Relaxed structures: Co2B

Biaxial strain was applied to Co2B in the (001) plane. Positive strain is tensile. The atoms and the rest of the lattice relaxed, so that the only stress is the imposed one.

Co2B (I4/mcm), -0.8% biaxial strain in the (001) plane, spin-polarized, relaxed in r2SCAN:
{"group": "I4/mcm", "cell": {"a": 4.881, "c": 4.292}, "sites": [["B", "4a", 0, 0, 0.25], ["Co", "8h", 0.1696, 0.3304, 0.5]]}

Co2B (I4/mcm), -0.8% biaxial strain in the (001) plane, spin-polarized, relaxed in PBEsol:
{"group": "I4/mcm", "cell": {"a": 4.863, "c": 4.222}, "sites": [["B", "4a", 0, 0, 0.25], ["Co", "8h", 0.1677, 0.3323, 0.5]]}

Co2B (I4/mcm), -0.8% biaxial strain in the (001) plane, spin-polarized, relaxed in HSE06:
{"group": "I4/mcm", "cell": {"a": 4.864, "c": 4.362}, "sites": [["B", "4a", 0, 0, 0.25], ["Co", "8h", 0.1712, 0.3288, 0.5]]}

Co2B (I4/mcm), +0.8% biaxial strain in the (001) plane, spin-polarized, relaxed in r2SCAN:
{"group": "I4/mcm", "cell": {"a": 4.96, "c": 4.226}, "sites": [["B", "4a", 0, 0, 0.25], ["Co", "8h", 0.1681, 0.3319, 0.5]]}

Co2B (I4/mcm), +0.8% biaxial strain in the (001) plane, spin-polarized, relaxed in PBEsol:
{"group": "I4/mcm", "cell": {"a": 4.941, "c": 4.147}, "sites": [["B", "4a", 0, 0, 0.25], ["Co", "8h", 0.1659, 0.3341, 0.5]]}

Co2B (I4/mcm), +0.8% biaxial strain in the (001) plane, spin-polarized, relaxed in HSE06:
{"group": "I4/mcm", "cell": {"a": 4.942, "c": 4.288}, "sites": [["B", "4a", 0, 0, 0.25], ["Co", "8h", 0.1695, 0.3305, 0.5]]}

Co2B (I4/mcm), +1.6% biaxial strain in the (001) plane, spin-polarized, relaxed in r2SCAN:
{"group": "I4/mcm", "cell": {"a": 4.999, "c": 4.192}, "sites": [["B", "4a", 0, 0, 0.25], ["Co", "8h", 0.1673, 0.3327, 0.5]]}

Co2B (I4/mcm), +1.6% biaxial strain in the (001) plane, spin-polarized, relaxed in PBEsol:
{"group": "I4/mcm", "cell": {"a": 4.98, "c": 4.113}, "sites": [["B", "4a", 0, 0, 0.25], ["Co", "8h", 0.1651, 0.3349, 0.5]]}

Co2B (I4/mcm), +1.6% biaxial strain in the (001) plane, spin-polarized, relaxed in HSE06:
{"group": "I4/mcm", "cell": {"a": 4.981, "c": 4.248}, "sites": [["B", "4a", 0, 0, 0.25], ["Co", "8h", 0.1686, 0.3314, 0.5]]}

Co2B (I4/mcm), +1.6% biaxial strain in the (001) plane, other dimensions held, spin-polarized, relaxed in r2SCAN:
{"group": "I4/mcm", "cell": {"a": 4.999, "c": 4.259}, "sites": [["B", "4a", 0, 0, 0.25], ["Co", "8h", 0.1687, 0.3313, 0.5]]}

Co2B (I4/mcm), +1.6% biaxial strain in the (001) plane, other dimensions held, spin-polarized, relaxed in PBEsol:
{"group": "I4/mcm", "cell": {"a": 4.98, "c": 4.184}, "sites": [["B", "4a", 0, 0, 0.25], ["Co", "8h", 0.1666, 0.3334, 0.5]]}

Co2B (I4/mcm), +1.6% biaxial strain in the (001) plane, other dimensions held, spin-polarized, relaxed in HSE06:
{"group": "I4/mcm", "cell": {"a": 4.981, "c": 4.331}, "sites": [["B", "4a", 0, 0, 0.25], ["Co", "8h", 0.1699, 0.3301, 0.5]]}
